Relaxed structures: Li2BaSnO4

In Li2BaSnO4, a fraction x of the Li atoms was replaced by Na. Every composition used one cell of 8 atoms with 2 of these sites, and the atoms and the lattice relaxed.

Li2BaSnO4 (I-42m), relaxed in r2SCAN (our DFT code):
{"group": "I-42m", "cell": {"a": 5.541, "c": 7.306}, "sites": [["Ba", "2a", 0, 0, 0], ["Li", "4d", 0, 0.5, 0.25], ["O", "8i", 0.201, 0.201, 0.3385], ["Sn", "2b", 0, 0, 0.5]]}

Li2BaSnO4 (I-42m), relaxed in r2SCAN+D3(BJ) (our DFT code):
{"group": "I-42m", "cell": {"a": 5.518, "c": 7.256}, "sites": [["Ba", "2a", 0, 0, 0], ["Li", "4d", 0, 0.5, 0.25], ["O", "8i", 0.2014, 0.2014, 0.3374], ["Sn", "2b", 0, 0, 0.5]]}

Li2BaSnO4 (I-42m), relaxed in SCAN+rVV10 (VASP):
{"group": "I-42m", "cell": {"a": 5.52, "c": 7.249}, "sites": [["Ba", "2a", 0, 0, 0], ["Li", "4d", 0, 0.5, 0.25], ["O", "8i", 0.2019, 0.2019, 0.3368], ["Sn", "2b", 0, 0, 0.5]]}

NaLiBaSnO4 (I-4), relaxed in PBEsol (our DFT code):
{"group": "I-4", "cell": {"a": 5.698, "c": 7.234}, "sites": [["Ba", "2a", 0, 0, 0], ["Li", "2d", 0, 0.5, 0.75], ["Na", "2c", 0, 0.5, 0.25], ["O", "8g", 0.1817, 0.7792, 0.6543], ["Sn", "2b", 0, 0, 0.5]]}

NaLiBaSnO4 (I-4), relaxed in r2SCAN+D3(BJ) (our DFT code):
{"group": "I-4", "cell": {"a": 5.691, "c": 7.234}, "sites": [["Ba", "2a", 0, 0, 0], ["Li", "2d", 0, 0.5, 0.75], ["Na", "2c", 0, 0.5, 0.25], ["O", "8g", 0.1804, 0.7809, 0.6548], ["Sn", "2b", 0, 0, 0.5]]}

NaLiBaSnO4 (I-4), relaxed in SCAN+rVV10 (VASP):
{"group": "I-4", "cell": {"a": 5.694, "c": 7.233}, "sites": [["Ba", "2a", 0, 0, 0], ["Li", "2d", 0, 0.5, 0.75], ["Na", "2c", 0, 0.5, 0.25], ["O", "8g", 0.1808, 0.7806, 0.6555], ["Sn", "2b", 0, 0, 0.5]]}

Na2BaSnO4 (I-42m), relaxed in PBEsol (our DFT code):
{"group": "I-42m", "cell": {"a": 5.899, "c": 7.281}, "sites": [["Ba", "2a", 0, 0, 0], ["Na", "4d", 0, 0.5, 0.25], ["O", "8i", 0.1993, 0.1993, 0.3534], ["Sn", "2b", 0, 0, 0.5]]}

Na2BaSnO4 (I-42m), relaxed in r2SCAN+D3(BJ) (our DFT code):
{"group": "I-42m", "cell": {"a": 5.898, "c": 7.238}, "sites": [["Ba", "2a", 0, 0, 0], ["Na", "4d", 0, 0.5, 0.25], ["O", "8i", 0.1972, 0.1972, 0.351], ["Sn", "2b", 0, 0, 0.5]]}
